Crystal record: TiTaNb2Co8 (R3m)

The starting structure is that of NbCo2 (Fd-3m), with 1/4 of the Nb replaced by Ta and 1/4 of the Nb replaced by Ti in one ordered arrangement.

r2SCAN: meta-GGA DFT (VASP), gave the structure
PBEsol: plane-wave DFT (VASP), relaxed for itself
MACE-MPA-0: machine-learned potential, relaxed for itself
WC: plane-wave DFT with the Wu-Cohen GGA (GPAW), at the r2SCAN geometry

Computing times, on virtual CPUs of a shared Intel Xeon server
Method | k-points | One run
r2SCAN (VASP) | 8×8×8 | not given
r2SCAN (GPAW) | 8×8×8 | 23 min on 8 CPUs
PBEsol (VASP) | 8×8×8 | not given
WC (GPAW) | 8×8×8 | 8.8 min on 8 CPUs
TPSS (VASP) | 8×8×8 | not given
MACE-MPA-0 | n/a | under 1 s on 1 CPU
One run is the wall time to compute the 12-atom cell from scratch, at fixed geometry with those k-points, plus any analysis of its bands, orbitals and charges, which differs between methods.

The properties listed below are for a state with no moment on Co. The density of states is a broadened average over interpolated bands, and can be 20% or more from the value at the Fermi level itself.

{"space_group": "R3m (No. 160, hexagonal axes)", "abc_angstrom": [4.699, 4.699, 23.035], "angles": [90, 90, 120], "sites": [["Ti", "3a", 0, 0, 0.9959], ["Co", "9b", 0.3304, 0.1652, 0.2286], ["Co", "3a", 0, 0, 0.3127], ["Co", "9b", 0.0041, 0.502, 0.0629], ["Co", "3a", 0, 0, 0.8124], ["Nb", "3a", 0, 0, 0.6295], ["Nb", "3a", 0, 0, 0.5036], ["Ta", "3a", 0, 0, 0.1214]]}

At 0 K, MACE-MPA-0 finds no imaginary vibration in a supercell of 48 atoms.

Property | r2SCAN | PBEsol | MACE-MPA-0 | WC
Formation energy (eV/atom) | −0.055 | −0.253 | −0.212 | n/a
Volume per atom (Å³) | 12.24 | 12.05 | 12.70 | n/a
Bulk modulus (GPa) | n/a | n/a | 221 | n/a
Density of states within 0.4 eV of E_F (states/eV per atom) | 1.35 | 1.44 | n/a | 1.46

It has no band gap in r2SCAN, and the states at the Fermi level are mainly Co d.